Relaxed structures: Ni3Se4

In Ni3Se4, every Se atom was replaced by S or Te. Each began in the structure of Ni3Se4, and the atoms and the lattice relaxed within its symmetry.

Ni3Se4 (C2/m), relaxed in LDA (CP2K):
{"group": "C2/m", "cell": {"a": 11.534, "b": 3.616, "c": 6.092, "beta": 121.06}, "sites": [["Ni", "2a", 0, 0, 0], ["Ni", "4i", 0.2403, 0.5, 0.7236], ["Se", "4i", 0.1176, 0, 0.4588], ["Se", "4i", 0.134, 0.5, 0.9745]]}

Ni3S4 (C2/m), relaxed in r2SCAN (VASP):
{"group": "C2/m", "cell": {"a": 11.668, "b": 3.408, "c": 5.774, "beta": 119.11}, "sites": [["Ni", "2a", 0, 0, 0], ["Ni", "4i", 0.2373, 0.5, 0.7172], ["S", "4i", 0.1217, 0, 0.451], ["S", "4i", 0.1373, 0.5, 0.9803]]}

Ni3S4 (C2/m), relaxed in PBEsol (VASP):
{"group": "C2/m", "cell": {"a": 11.254, "b": 3.411, "c": 5.749, "beta": 119.39}, "sites": [["Ni", "2a", 0, 0, 0], ["Ni", "4i", 0.2351, 0.5, 0.7146], ["S", "4i", 0.1169, 0, 0.4522], ["S", "4i", 0.1381, 0.5, 0.983]]}

Ni3S4 (C2/m), relaxed in LDA (CP2K):
{"group": "C2/m", "cell": {"a": 11.087, "b": 3.39, "c": 5.711, "beta": 119.71}, "sites": [["Ni", "2a", 0, 0, 0], ["Ni", "4i", 0.2356, 0.5, 0.7166], ["S", "4i", 0.1171, 0, 0.4532], ["S", "4i", 0.1367, 0.5, 0.9804]]}

Ni3Te4 (C2/m), relaxed in LDA (CP2K):
{"group": "C2/m", "cell": {"a": 12.344, "b": 3.926, "c": 6.665, "beta": 122.52}, "sites": [["Ni", "2a", 0, 0, 0], ["Ni", "4i", 0.2496, 0, 0.2396], ["Te", "4i", 0.1235, 0, 0.7803], ["Te", "4i", 0.1275, 0.5, 0.2953]]}

Ni3S4 (C2/m), held on the lattice of Ni3Se4, relaxed in r2SCAN (VASP):
{"group": "C2/m", "cell": {"a": 12.053, "b": 3.625, "c": 6.146, "beta": 120.08}, "sites": [["Ni", "2a", 0, 0, 0], ["Ni", "4i", 0.2365, 0.5, 0.7169], ["S", "4i", 0.1313, 0, 0.4454], ["S", "4i", 0.1395, 0.5, 0.9848]]}

Ni3S4 (C2/m), held on the lattice of Ni3Se4, relaxed in PBEsol (VASP):
{"group": "C2/m", "cell": {"a": 11.697, "b": 3.634, "c": 6.118, "beta": 120.72}, "sites": [["Ni", "2a", 0, 0, 0], ["Ni", "4i", 0.2356, 0.5, 0.7187], ["S", "4i", 0.1308, 0, 0.4477], ["S", "4i", 0.14, 0.5, 0.9849]]}

Ni3S4 (C2/m), held on the lattice of Ni3Se4, relaxed in LDA (CP2K):
{"group": "C2/m", "cell": {"a": 11.535, "b": 3.616, "c": 6.092, "beta": 121.05}, "sites": [["Ni", "2a", 0, 0, 0], ["Ni", "4i", 0.2368, 0.5, 0.7202], ["S", "4i", 0.1299, 0, 0.4491], ["S", "4i", 0.1388, 0.5, 0.9826]]}
